Relaxed structures: FePb2TaO6

In FePb2TaO6, one Fe atom in 4 was replaced by Mg, Ca or Zr. All runs used one cell of 40 atoms, in which the atoms and the lattice relaxed.

Mg substituting for Fe in FePb2TaO6 (Fm-3m), 1 in 4, spin-polarized, relaxed in PBEsol (VASP):
{"group": "Pm-3m", "cell": {"a": 7.844}, "sites": [["Fe", "3c", 0, 0.5, 0.5], ["Mg", "1a", 0, 0, 0], ["O", "6e", 0, 0, 0.2531], ["O", "6f", 0.2447, 0.5, 0.5], ["O", "12h", 0, 0.2561, 0.5], ["Pb", "8g", 0.2462, 0.2462, 0.2462], ["Ta", "1b", 0.5, 0.5, 0.5], ["Ta", "3d", 0, 0, 0.5]]}

Ca substituting for Fe in FePb2TaO6 (Fm-3m), 1 in 4, spin-polarized, relaxed in PBEsol (VASP):
{"group": "Pm-3m", "cell": {"a": 8.042}, "sites": [["Ca", "1a", 0, 0, 0], ["Fe", "3c", 0, 0.5, 0.5], ["O", "6e", 0, 0, 0.2641], ["O", "6f", 0.2523, 0.5, 0.5], ["O", "12h", 0, 0.2523, 0.5], ["Pb", "8g", 0.2502, 0.2502, 0.2502], ["Ta", "1b", 0.5, 0.5, 0.5], ["Ta", "3d", 0, 0, 0.5]]}

Zr substituting for Fe in FePb2TaO6 (Fm-3m), 1 in 4, spin-polarized, relaxed in PBEsol (VASP):
{"group": "Pm-3m", "cell": {"a": 8.043}, "sites": [["Fe", "3c", 0, 0.5, 0.5], ["O", "6e", 0, 0, 0.2548], ["O", "6f", 0.2533, 0.5, 0.5], ["O", "12h", 0, 0.2473, 0.5], ["Pb", "8g", 0.2568, 0.2568, 0.2568], ["Ta", "1b", 0.5, 0.5, 0.5], ["Ta", "3d", 0, 0, 0.5], ["Zr", "1a", 0, 0, 0]]}
